Relaxed structures: MgVO3

The amount of Mo in MgVO3 was varied, by putting it in place of one Mg atom in cells of 30 and 20 atoms. In each cell the atoms and the lattice relaxed.

Mo substituting for Mg in MgVO3 (Cmcm), 16.7% Mo, spin-polarized, relaxed in r2SCAN (VASP):
30
Lattice="-5.2679 0 5.2595 2.6507 -5.0653 5.2758 2.6507 5.0653 5.2758" pbc="T T T"
Mg 0 0.736 2.703
O -1.395 -0.034 4
O 1.364 0.071 4.064
O 0.011 -2.675 5.338
Mg 0.011 -0.727 5.338
V -2.625 0.714 5.323
V 2.648 0.714 5.353
O 2.662 2.375 5.409
Mg 2.649 4.306 5.383
O -3.917 0.04 6.594
O -1.341 0.071 6.612
O 1.418 -0.034 6.676
O 0.057 2.67 7.944
O -2.623 -2.449 7.968
O 2.616 -2.395 8.007
V 2.64 -0.739 7.991
V -2.623 -0.621 7.968
Mg 0.023 0.736 7.973
V 0.033 4.326 7.96
O -1.329 0.04 9.342
O 1.421 0.007 9.3
O 3.931 -0.035 9.302
O -1.257 5.007 9.257
O 0.012 -2.691 10.542
Mg 0.025 -0.759 10.569
V 2.662 0.725 10.614
O 1.393 -0.035 11.925
O 3.903 0.007 11.928
O -1.337 -0.059 11.954
Mo 0.028 0.839 13.243

Mo substituting for Mg in MgVO3 (Cmcm), 16.7% Mo, spin-polarized, relaxed in PBEsol (VASP):
30
Lattice="-5.2223 0 5.3193 2.6173 -5.0236 5.3254 2.6173 5.0236 5.3254" pbc="T T T"
Mg -0.004 0.768 2.764
O -1.412 0.022 4.062
O 1.359 -0.023 4.075
O -3.898 -0.022 4.151
V 2.613 0.69 5.347
O 0.004 -2.643 5.391
Mg 0.004 -0.717 5.391
V -2.605 0.69 5.436
O 2.6 2.345 5.368
Mg 2.594 4.261 5.526
O -3.862 -0.007 6.748
O -1.35 -0.023 6.708
O 1.42 0.022 6.721
O 1.203 -4.97 6.775
V 2.703 -0.647 8.038
Mg 0.012 0.768 8.019
O -0.071 2.724 8.044
O -2.607 -2.497 8.051
O 2.697 -2.3 8.065
V -2.607 -0.736 8.051
V -0.078 4.377 8.07
O 1.423 0.054 9.333
O -1.352 -0.007 9.354
O 3.903 -0.025 9.471
Mg 0.032 -0.763 10.582
O 0.026 -2.679 10.74
V 2.621 0.728 10.717
O -1.316 -0.022 11.951
O 1.339 -0.025 11.963
Mo 0.01 0.659 13.377

Mo substituting for Mg in MgVO3 (Cmcm), 25% Mo, spin-polarized, relaxed in r2SCAN (VASP):
{"group": "Amm2", "cell": {"a": 10.713, "b": 5.248, "c": 10.078}, "sites": [["Mg", "2a", 0, 0, 0.0745], ["Mg", "4c", 0.2419, 0, 0.9253], ["Mo", "2b", 0.5, 0, 0.0801], ["O", "2a", 0, 0, 0.2658], ["O", "2b", 0.5, 0, 0.2553], ["O", "4c", 0.2455, 0, 0.7338], ["O", "8f", 0.1222, 0.2375, 0.5003], ["O", "8f", 0.3669, 0.2491, 0.4988], ["V", "2a", 0, 0, 0.4302], ["V", "2b", 0.5, 0, 0.4411], ["V", "4c", 0.2457, 0, 0.5693]]}
